Relaxed structures: Bi3InS6

In Bi3InS6, every Bi atom was replaced by Sc, As or Y. Each began in the structure of Bi3InS6, and the atoms and the lattice relaxed within its symmetry.

Bi3InS6 (Cmc21), relaxed in PBEsol (VASP):
{"group": "Cmc2_1", "cell": {"a": 11.002, "b": 13.623, "c": 6.64}, "sites": [["Bi", "4a", 0, 0.0995, 0.0054], ["Bi", "8b", 0.1869, 0.3976, 0.9326], ["In", "4a", 0, 0.3023, 0.3966], ["S", "4a", 0, 0.2778, 0.7578], ["S", "4a", 0, 0.4647, 0.2296], ["S", "8b", 0.1612, 0.0292, 0.7205], ["S", "8b", 0.1717, 0.2304, 0.2037]]}

Sc3InS6 (Cmc21), relaxed in PBEsol (VASP):
{"group": "Cmc2_1", "cell": {"a": 10.078, "b": 12.597, "c": 6.263}, "sites": [["In", "4a", 0, 0.2938, 0.4082], ["S", "4a", 0, 0.2785, 0.7916], ["S", "4a", 0, 0.4692, 0.2238], ["S", "8b", 0.1633, 0.037, 0.7242], ["S", "8b", 0.1782, 0.221, 0.183], ["Sc", "4a", 0, 0.0915, 0.0206], ["Sc", "8b", 0.186, 0.4039, 0.9222]]}

As3InS6 (Cmc21), unstable to distortion according to a learned potential, relaxed in PBEsol (VASP):
{"group": "Cmc2_1", "cell": {"a": 10.712, "b": 13.157, "c": 6.539}, "sites": [["As", "4a", 0, 0.1205, 0.8966], ["As", "8b", 0.1813, 0.3731, 0.0368], ["In", "4a", 0, 0.2611, 0.3964], ["S", "4a", 0, 0.2801, 0.7645], ["S", "4a", 0, 0.4377, 0.2411], ["S", "8b", 0.1514, 0.0468, 0.679], ["S", "8b", 0.1842, 0.2148, 0.1864]]}

Y3InS6 (Cmc21), relaxed in PBEsol (VASP):
{"group": "Cmc2_1", "cell": {"a": 10.591, "b": 13.187, "c": 6.519}, "sites": [["In", "4a", 0, 0.2979, 0.4009], ["S", "4a", 0, 0.2786, 0.7704], ["S", "4a", 0, 0.4678, 0.2293], ["S", "8b", 0.1626, 0.0328, 0.7237], ["S", "8b", 0.174, 0.2283, 0.1931], ["Y", "4a", 0, 0.0951, 0.0178], ["Y", "8b", 0.1857, 0.4019, 0.9255]]}

Y3InS6 (Cmc21), held on the lattice of Bi3InS6, relaxed in r2SCAN (VASP):
{"group": "Cmc2_1", "cell": {"a": 11.147, "b": 13.79, "c": 6.674}, "sites": [["In", "4a", 0, 0.2998, 0.3969], ["S", "4a", 0, 0.2859, 0.7649], ["S", "4a", 0, 0.4619, 0.2248], ["S", "8b", 0.1627, 0.0281, 0.7221], ["S", "8b", 0.1672, 0.2261, 0.2003], ["Y", "4a", 0, 0.0957, 0.0097], ["Y", "8b", 0.1886, 0.3989, 0.9309]]}

Y3InS6 (Cmc21), held on the lattice of Bi3InS6, relaxed in PBEsol (VASP):
{"group": "Cmc2_1", "cell": {"a": 11.0, "b": 13.621, "c": 6.641}, "sites": [["In", "4a", 0, 0.2996, 0.3983], ["S", "4a", 0, 0.2841, 0.7685], ["S", "4a", 0, 0.4649, 0.2285], ["S", "8b", 0.1625, 0.028, 0.7218], ["S", "8b", 0.1689, 0.2269, 0.1974], ["Y", "4a", 0, 0.0955, 0.0112], ["Y", "8b", 0.1877, 0.4001, 0.929]]}
